Orthorhombic AgCuAl2Se4 from first principles

AgCuAl2Se4 was modelled from AgCuAl2Se4 (I-42m) by rearranging the Cu and Ag atoms into a pattern of space group Amm2.

How was it computed?
The geometry is from r2SCAN (our DFT code, 500 eV cutoff) under symmetry constraints. Values from the hybrid HSE06 (VASP), PBEsol (our DFT code) and the machine-learned potential PET-MAD-S 1.6 follow a separate relaxation.

Computing times, on virtual CPUs of a shared AMD EPYC server
Method | k-points | One run
r2SCAN (our DFT code) | 7×4×4 | 1.7 min on 1 CPU
r2SCAN (VASP) | 7×4×4 | not given
PBEsol (our DFT code) | 7×4×4 | 55 s on 1 CPU
revTPSS (VASP) | 7×4×4 | not given
TASK (VASP) | 7×4×4 | not given
B1WC (VASP) | 4×2×2 | not given
HSE06 (VASP) | 4×2×2 | not given
PET-MAD-S 1.6 | n/a | under 1 s on 1 CPU
One run is the wall time to compute the 8-atom cell from scratch, at fixed geometry with those k-points, plus any analysis of its bands, orbitals and charges, which differs between methods. Semilocal runs correct the energies, forces and stresses of B1WC (VASP) and HSE06 (VASP) for a coarse k-mesh, and a single run's time leaves them out.

The HSE06 k-mesh is coarse, which can put its gap about 0.05 eV off.

Where are the atoms?
Orthorhombic, Amm2 (No. 38), with a = 3.933 Å, b = 7.928 Å, c = 11.839 Å
Al 4e (1/2, 0.251, 0.2498)
Cu 2a (0, 0, 0.4941)
Ag 2a (0, 0, 0.0080)
Se 4d (0, 0.266, 0.1315), 2b (1/2, 0, 0.8639), 2b (1/2, 0, 0.3714)

Al has 4 Se at 2.39 to 2.46 Å; Cu has 4 Se at 2.45 to 2.47 Å; Ag has 4 Se at 2.57 to 2.60 Å.

What does the calculation predict?
Property | r2SCAN | HSE06 | PBEsol | PET-MAD-S 1.6
Band gap (eV) | 1.06 | 1.80 | 0.55 | n/a
Formation energy (eV/atom) | −0.703 | −0.755 | −0.549 | −0.713
Volume per atom (Å³) | 23.07 | 23.28 | 22.63 | 23.06
Bulk modulus (GPa) | 65 | n/a | 67 | 62
Harmonic-mean electron mass (m_e) | 0.157 | 0.170 | 0.103 | n/a
Harmonic-mean hole mass (m_e) | 0.50 | 0.44 | 0.28 | n/a
Shear modulus (GPa) | 22 | n/a | 21 | 23

In r2SCAN the gap is direct; the valence edge is mainly Se p and Cu d; the conduction edge is mainly Al s and Se s. TASK in the program VASP disagrees on the harmonic-mean hole mass, giving 0.74 m_e.

What is known of its stability?
At 0 K, PBEsol finds a vibration that is very soft or unstable.